Relaxed structures: HfWO4

One point defect at a time was put into HfWO4: W vacancy; Hf-on-W antisite; W-on-Hf antisite. The perfect cell has 24 atoms. Its lattice was held, and the atoms relaxed.

A neutral W vacancy in HfWO4 (P4/mmm), 24-atom cell, relaxed in PBEsol (VASP):
{"group": "I4/mmm", "cell": {"a": 7.077, "c": 9.729}, "sites": [["Hf", "8f", 0.25, 0.25, 0.25], ["O", "16n", 0, 0.2392, 0.3835], ["O", "16n", 0, 0.2851, 0.1326], ["W", "2b", 0, 0, 0.5], ["W", "4c", 0, 0.5, 0]]}

A neutral Hf-on-W antisite in HfWO4 (P4/mmm), 24-atom cell, relaxed in PBEsol (VASP):
{"group": "I4/mmm", "cell": {"a": 7.077, "c": 9.729}, "sites": [["Hf", "2a", 0, 0, 0], ["Hf", "8f", 0.25, 0.25, 0.25], ["O", "16n", 0, 0.2499, 0.3807], ["O", "16n", 0, 0.2517, 0.1249], ["W", "2b", 0, 0, 0.5], ["W", "4c", 0, 0.5, 0]]}

A neutral W-on-Hf antisite in HfWO4 (P4/mmm), 24-atom cell, relaxed in PBEsol (VASP):
{"group": "I4/mmm", "cell": {"a": 7.077, "c": 9.729}, "sites": [["Hf", "2a", 0, 0, 0], ["Hf", "4c", 0, 0.5, 0], ["O", "16n", 0, 0.2441, 0.371], ["O", "16n", 0, 0.2509, 0.1291], ["W", "2b", 0, 0, 0.5], ["W", "8f", 0.25, 0.25, 0.25]]}
